Crystal record: Al3S2 (R-3m)

This crystal was derived from In3Se2 (R-3m) by replacing In by Al, then replacing Se by S.

Structure relaxed by r2SCAN in the program VASP. Relaxed separately: the hybrid HSE06 (VASP) and PBEsol (VASP).

Computing times, on virtual CPUs of a shared Intel Xeon server
Method | k-points | One run
r2SCAN (VASP) | 12×12×12 | not given
r2SCAN (GPAW) | 12×12×12 | 5.3 min on 8 CPUs
PBEsol (VASP) | 12×12×12 | not given
MS2 (GPAW) | 12×12×12 | 3.9 min on 8 CPUs
HSE03 (VASP) | 10×10×10 | not given
HSE06 (VASP) | 10×10×10 | not given
RPA@r2SCAN (VASP) | n/a | not given
One run is the wall time to compute the 5-atom cell from scratch, at fixed geometry with those k-points, plus any analysis of its bands, orbitals and charges, which differs between methods. HSE03 (VASP) takes its exact exchange from every second k-point along each axis. HSE06 (VASP) takes its exact exchange from every second k-point along each axis. The RPA's time for a cell covers about twenty starts of its program, on the primitive cell and several k-meshes, which count as one run.

A machine-learned potential finds that this structure, once disturbed, distorts and gains at least 122 meV per atom. The formation energy's elemental references include the S8 molecule. HSE06 tends to make a metal's bands too wide and its moments too large, so a GGA is often nearer to measurement. The density of states is a broadened average over interpolated bands, and can be 20% or more from the value at the Fermi level itself.

The crystal is trigonal (R-3m). Its primitive cell in fractional coordinates:
a, b, c = 3.46, 3.46, 8.432 Å; α, β, γ = 90°, 101.84°, 120°
S 0.786 0.393 0.179
S 0.214 0.607 0.821
Al 0 0 0
Al 0.4054 0.2027 0.6081
Al 0.5946 0.7973 0.3919

Property | Method and value
Formation energy (eV/atom) | r2SCAN gives −0.400, HSE06 gives −0.386, PBEsol gives −0.439
Volume per atom (Å³) | r2SCAN gives 16.98, HSE06 gives 16.93, PBEsol gives 16.75
Bulk modulus (GPa) | PBEsol gives 76
Density of states at E_F (states/eV per atom) | r2SCAN gives 0.37, HSE06 gives 0.29, PBEsol gives 0.38
Highest phonon at Γ (cm⁻¹) | PBEsol gives 358

It has no band gap in r2SCAN, and the states at the Fermi level are mainly Al s and Al p. It has none in HSE03 or HSE06 either. The machine-learned potential MACE-MPA-0 disagrees on the bulk modulus, giving 40 GPa. Local-orbital LDA in the program SIESTA disagrees on the formation energy, giving −0.598 eV/atom.

At 0 K, r2SCAN finds almost no stiffness against one strain, though PBEsol finds no imaginary vibration at the zone centre. The RPA's numerical error is about 5 meV per atom in a crystal with a clear gap and 15 in one without, or at times three times that, so it doesn't resolve smaller differences. In RPA@r2SCAN (VASP), at the r2SCAN geometry, this crystal's formation energy from the elements is −0.555 eV/atom.